Relaxed structures: InGa4N5

One point defect at a time was put into InGa4N5: N vacancy (next to 4 Ga); Ga interstitial. The perfect cell has 30 atoms. Its lattice was held, and the atoms relaxed.

A neutral N vacancy (next to 4 Ga) in InGa4N5 (I-4), 30-atom cell, relaxed in r2SCAN (VASP):
{"group": "I-4", "cell": {"a": 7.267, "c": 13.835}, "sites": [["Ga", "8g", 0.0984, 0.304, 0.833], ["Ga", "8g", 0.0985, 0.3047, 0.4999], ["Ga", "8g", 0.0988, 0.3046, 0.167], ["In", "2a", 0, 0, 0], ["In", "4e", 0, 0, 0.3333], ["N", "4f", 0, 0.5, 0.5836], ["N", "8g", 0.1081, 0.7857, 0.0912], ["N", "8g", 0.1082, 0.786, 0.4239], ["N", "8g", 0.1097, 0.7866, 0.757]]}

A neutral N vacancy (next to 4 Ga) in InGa4N5 (I-4), 30-atom cell, relaxed in PBEsol (VASP):
{"group": "I-4", "cell": {"a": 7.251, "c": 13.799}, "sites": [["Ga", "8g", 0.0983, 0.3038, 0.8331], ["Ga", "8g", 0.0987, 0.3049, 0.1671], ["Ga", "8g", 0.0988, 0.3047, 0.5], ["In", "2a", 0, 0, 0], ["In", "4e", 0, 0, 0.3333], ["N", "4f", 0, 0.5, 0.5837], ["N", "8g", 0.1079, 0.7857, 0.4239], ["N", "8g", 0.1081, 0.7855, 0.0913], ["N", "8g", 0.1101, 0.7865, 0.757]]}

A neutral Ga interstitial in InGa4N5 (I-4), 30-atom cell, spin-polarized, relaxed in r2SCAN (VASP):
31
Lattice="-7.2673 0 0 0 -7.2673 0 3.6336 3.6336 6.9176" pbc="T T T"
Ga -2.958 -1.394 0.032
Ga -4.244 -5.798 0.228
Ga -1.584 -4.259 0.159
N 0.056 -3.671 1.033
N -4.454 -2.081 1.016
N -5.816 -6.426 1.174
N -1.555 -0.753 1.22
N -2.883 -5.095 1.336
Ga -0.598 -2.191 2.12
Ga -5.157 -0.671 2.12
Ga 0.666 -5.052 2.277
Ga -2.227 0.668 2.371
In -3.667 -3.459 2.511
N 0.806 -1.538 3.279
N -0.74 1.389 3.348
N -1.652 -3.121 3.366
N -3.849 0.163 3.374
N -5.325 -4.405 3.588
Ga -4.037 -1.457 4.373
Ga -1.409 -4.601 4.576
Ga 1.101 -3.001 4.58
In 0.213 0.01 4.589
Ga -4.418 1.519 4.627
Ga -1.961 -2.08 4.918
N -2.888 2.065 5.638
N -0.204 -3.654 5.83
N 2.201 -2.052 5.844
N 1.575 0.88 5.935
N -1.17 -0.728 5.968
In -3.713 -3.5 6.758
Ga -2.174 0.68 6.833

A neutral Ga interstitial in InGa4N5 (I-4), 30-atom cell, spin-polarized, relaxed in PBEsol (VASP):
31
Lattice="-7.2515 0 0 0 -7.2515 0 3.6257 3.6257 6.8993" pbc="T T T"
Ga -2.948 -1.392 0.032
Ga -4.234 -5.786 0.226
Ga -1.58 -4.25 0.164
N 0.057 -3.663 1.031
N -4.443 -2.078 1.014
N -5.806 -6.409 1.167
N -1.549 -0.751 1.215
N -2.877 -5.085 1.335
Ga -0.595 -2.185 2.112
Ga -5.146 -0.668 2.109
Ga 0.665 -5.04 2.272
Ga -2.22 0.664 2.367
In -3.659 -3.453 2.505
N 0.81 -1.537 3.273
N -0.737 1.387 3.339
N -1.648 -3.117 3.353
N -3.842 0.166 3.359
N -5.312 -4.394 3.578
Ga -4.04 -1.448 4.362
Ga -1.406 -4.593 4.567
Ga 1.095 -2.999 4.57
In 0.215 0.01 4.577
Ga -4.408 1.517 4.614
Ga -1.959 -2.068 4.896
N -2.884 2.06 5.626
N -0.204 -3.648 5.819
N 2.194 -2.051 5.835
N 1.576 0.876 5.921
N -1.169 -0.725 5.952
In -3.705 -3.493 6.739
Ga -2.17 0.678 6.814
